Relaxed structures: Zn2SnSe4

In Zn2SnSe4, a fraction x of the Se atoms was replaced by S. Every composition used one cell of 7 atoms with 4 of these sites, and the atoms and the lattice relaxed.

Zn2SnSe4 (P-42m), relaxed in PBEsol (VASP):
{"group": "P-42m", "cell": {"a": 5.591, "c": 5.549}, "sites": [["Se", "4n", 0.2234, 0.2234, 0.7404], ["Sn", "1b", 0.5, 0.5, 0.5], ["Zn", "2e", 0, 0.5, 0]]}

Zn2SnSe4 (P-42m), relaxed in SOGGA11 (VASP):
{"group": "P-42m", "cell": {"a": 6.011, "c": 5.664}, "sites": [["Se", "4n", 0.2474, 0.2474, 0.7537], ["Sn", "1b", 0.5, 0.5, 0.5], ["Zn", "2e", 0, 0.5, 0]]}

Zn2SnSe4 (P-42m), relaxed in revTPSS (VASP):
{"group": "P-42m", "cell": {"a": 5.604, "c": 5.548}, "sites": [["Se", "4n", 0.2238, 0.2238, 0.7405], ["Sn", "1b", 0.5, 0.5, 0.5], ["Zn", "2e", 0, 0.5, 0]]}

Zn2SnSe3S (Cm), relaxed in PBEsol (VASP):
{"group": "Cm", "cell": {"a": 7.873, "b": 7.79, "c": 5.483, "beta": 90.91}, "sites": [["S", "2a", 0.2618, 0.5, 0.7505], ["Se", "2a", 0.2249, 0, 0.7365], ["Se", "4b", 0.0043, 0.2192, 0.2601], ["Sn", "2a", 0.0022, 0.5, 0.5015], ["Zn", "4b", 0.2512, 0.2549, 0.9956]]}

Zn2SnSe3S (Cm), relaxed in r2SCAN (VASP):
{"group": "Cm", "cell": {"a": 7.964, "b": 7.887, "c": 5.51, "beta": 90.91}, "sites": [["S", "2a", 0.2577, 0.5, 0.7517], ["Se", "2a", 0.2307, 0, 0.7401], ["Se", "4b", 0.004, 0.2254, 0.2576], ["Sn", "2a", 0.0023, 0.5, 0.502], ["Zn", "4b", 0.2507, 0.2556, 0.9955]]}

Zn2SnSe3S (Cm), relaxed in SOGGA11 (VASP):
{"group": "Cm", "cell": {"a": 8.435, "b": 8.367, "c": 5.592, "beta": 90.85}, "sites": [["S", "2a", 0.243, 0.5, 0.7603], ["Se", "2a", 0.2474, 0, 0.75], ["Se", "4b", 0.0031, 0.2443, 0.247], ["Sn", "2a", 0.0032, 0.5, 0.5044], ["Zn", "4b", 0.2502, 0.2545, 0.9957]]}

Zn2SnSe2S2 (P2), relaxed in PBEsol (VASP):
{"group": "P2", "cell": {"a": 5.431, "b": 5.451, "c": 5.491, "beta": 91.4}, "sites": [["S", "2e", 0.2499, 0.2289, 0.2385], ["Se", "2e", 0.2644, 0.7756, 0.7838], ["Sn", "1d", 0.5, 0.4959, 0.5], ["Zn", "1a", 0, 0.4877, 0], ["Zn", "1b", 0, 0.0074, 0.5]]}

Zn2SnSe2S2 (P2), relaxed in r2SCAN (VASP):
{"group": "P2", "cell": {"a": 5.448, "b": 5.524, "c": 5.556, "beta": 91.29}, "sites": [["S", "2e", 0.2486, 0.2346, 0.2434], ["Se", "2e", 0.2611, 0.7703, 0.778], ["Sn", "1d", 0.5, 0.4965, 0.5], ["Zn", "1a", 0, 0.4864, 0], ["Zn", "1b", 0, 0.0074, 0.5]]}

Zn2SnSe2S2 (P2), relaxed in SOGGA11 (VASP):
{"group": "P2", "cell": {"a": 5.536, "b": 5.869, "c": 5.856, "beta": 91.33}, "sites": [["S", "2e", 0.2409, 0.2508, 0.2571], ["Se", "2e", 0.2505, 0.7525, 0.7594], ["Sn", "1d", 0.5, 0.4947, 0.5], ["Zn", "1a", 0, 0.4891, 0], ["Zn", "1b", 0, 0.0098, 0.5]]}

Zn2SnSe2S2 (P2), relaxed in revTPSS (VASP):
{"group": "P2", "cell": {"a": 5.437, "b": 5.465, "c": 5.506, "beta": 91.12}, "sites": [["S", "2e", 0.2519, 0.229, 0.2379], ["Se", "2e", 0.2629, 0.7758, 0.7832], ["Sn", "1d", 0.5, 0.4971, 0.5], ["Zn", "1a", 0, 0.4866, 0], ["Zn", "1b", 0, 0.0066, 0.5]]}

Zn2SnSeS3 (Cm), relaxed in PBEsol (VASP):
{"group": "Cm", "cell": {"a": 7.606, "b": 7.705, "c": 5.353, "beta": 91.09}, "sites": [["S", "2a", 0.2712, 0.5, 0.7495], ["S", "4b", 0.0049, 0.2353, 0.2547], ["Se", "2a", 0.2143, 0, 0.7336], ["Sn", "2a", 0.0015, 0.5, 0.4993], ["Zn", "4b", 0.2516, 0.2547, 0.0041]]}

Zn2SnSeS3 (Cm), relaxed in r2SCAN (VASP):
{"group": "Cm", "cell": {"a": 7.702, "b": 7.798, "c": 5.375, "beta": 91.0}, "sites": [["S", "2a", 0.2342, 0, 0.2484], ["S", "4b", 0.4957, 0.26, 0.7475], ["Se", "2a", 0.2793, 0.5, 0.2635], ["Sn", "2a", 0.498, 0, 0.5011], ["Zn", "4b", 0.2486, 0.2455, 0.996]]}

Zn2SnSeS3 (Cm), relaxed in SOGGA11 (VASP):
{"group": "Cm", "cell": {"a": 8.176, "b": 8.24, "c": 5.448, "beta": 90.94}, "sites": [["S", "2a", 0.2494, 0.5, 0.7579], ["S", "4b", 0.0033, 0.2545, 0.2435], ["Se", "2a", 0.2407, 0, 0.7487], ["Sn", "2a", 0.0024, 0.5, 0.4963], ["Zn", "4b", 0.2504, 0.2554, 0.005]]}

Zn2SnS4 (P-42m), relaxed in PBEsol (VASP):
{"group": "P-42m", "cell": {"a": 5.345, "c": 5.29}, "sites": [["S", "4n", 0.2296, 0.2296, 0.7439], ["Sn", "1b", 0.5, 0.5, 0.5], ["Zn", "2e", 0, 0.5, 0]]}

Zn2SnS4 (P-42m), relaxed in r2SCAN (VASP):
{"group": "P-42m", "cell": {"a": 5.405, "c": 5.32}, "sites": [["S", "4n", 0.2346, 0.2346, 0.7462], ["Sn", "1b", 0.5, 0.5, 0.5], ["Zn", "2e", 0, 0.5, 0]]}

Zn2SnS4 (P-42m), relaxed in SOGGA11 (VASP):
{"group": "P-42m", "cell": {"a": 5.725, "c": 5.377}, "sites": [["S", "4n", 0.2506, 0.2506, 0.755], ["Sn", "1b", 0.5, 0.5, 0.5], ["Zn", "2e", 0, 0.5, 0]]}

Zn2SnS4 (P-42m), relaxed in revTPSS (VASP):
{"group": "P-42m", "cell": {"a": 5.366, "c": 5.301}, "sites": [["S", "4n", 0.2294, 0.2294, 0.7435], ["Sn", "1b", 0.5, 0.5, 0.5], ["Zn", "2e", 0, 0.5, 0]]}
